Relaxed structures: HfTa2S2Se4

In HfTa2S2Se4, every Hf atom was replaced by Ti, Zr, Sn or Pt. Each began in the structure of HfTa2S2Se4, and the atoms and the lattice relaxed within its symmetry.

TiTa2S2Se4 (P3m1), unstable to distortion according to a learned potential, relaxed in rev-vdW-DF2 (VASP):
{"group": "P3m1", "cell": {"a": 3.41, "c": 19.33}, "sites": [["S", "1b", "1/3", "2/3", 0.0784], ["S", "1b", "1/3", "2/3", 0.9248], ["Se", "1a", 0, 0, 0.5944], ["Se", "1a", 0, 0, 0.77], ["Se", "1b", "1/3", "2/3", 0.2574], ["Se", "1b", "1/3", "2/3", 0.433], ["Ta", "1a", 0, 0, 0.3449], ["Ta", "1b", "1/3", "2/3", 0.6825], ["Ti", "1a", 0, 0, 0.0019]]}

ZrTa2S2Se4 (P3m1), unstable to distortion according to a learned potential, relaxed in rev-vdW-DF2 (VASP):
{"group": "P3m1", "cell": {"a": 3.48, "c": 19.512}, "sites": [["S", "1b", "1/3", "2/3", 0.0832], ["S", "1b", "1/3", "2/3", 0.9196], ["Se", "1a", 0, 0, 0.5939], ["Se", "1a", 0, 0, 0.7654], ["Se", "1b", "1/3", "2/3", 0.2622], ["Se", "1b", "1/3", "2/3", 0.4337], ["Ta", "1a", 0, 0, 0.3478], ["Ta", "1b", "1/3", "2/3", 0.6799], ["Zr", "1a", 0, 0, 0.0016]]}

PtTa2S2Se4 (P3m1), unstable to distortion according to a learned potential, relaxed in rev-vdW-DF2 (VASP):
{"group": "P3m1", "cell": {"a": 3.451, "c": 18.88}, "sites": [["Pt", "1a", 0, 0, 0.9958], ["S", "1b", "1/3", "2/3", 0.0754], ["S", "1b", "1/3", "2/3", 0.9258], ["Se", "1a", 0, 0, 0.5972], ["Se", "1a", 0, 0, 0.775], ["Se", "1b", "1/3", "2/3", 0.2551], ["Se", "1b", "1/3", "2/3", 0.4331], ["Ta", "1a", 0, 0, 0.3438], ["Ta", "1b", "1/3", "2/3", 0.686]]}

PtTa2S2Se4 (P3m1), held on the lattice of HfTa2S2Se4, relaxed in r2SCAN+D3(BJ) (VASP):
{"group": "P3m1", "cell": {"a": 3.471, "c": 19.618}, "sites": [["Pt", "1a", 0, 0, 0.9932], ["S", "1b", "1/3", "2/3", 0.0688], ["S", "1b", "1/3", "2/3", 0.9282], ["Se", "1a", 0, 0, 0.6025], ["Se", "1a", 0, 0, 0.7714], ["Se", "1b", "1/3", "2/3", 0.2609], ["Se", "1b", "1/3", "2/3", 0.43], ["Ta", "1a", 0, 0, 0.3454], ["Ta", "1b", "1/3", "2/3", 0.6869]]}

PtTa2S2Se4 (P3m1), held on the lattice of HfTa2S2Se4, relaxed in rev-vdW-DF2 (VASP):
{"group": "P3m1", "cell": {"a": 3.467, "c": 19.551}, "sites": [["Pt", "1a", 0, 0, 0.9944], ["S", "1b", "1/3", "2/3", 0.0702], ["S", "1b", "1/3", "2/3", 0.9261], ["Se", "1a", 0, 0, 0.6004], ["Se", "1a", 0, 0, 0.7721], ["Se", "1b", "1/3", "2/3", 0.26], ["Se", "1b", "1/3", "2/3", 0.4319], ["Ta", "1a", 0, 0, 0.3458], ["Ta", "1b", "1/3", "2/3", 0.6864]]}
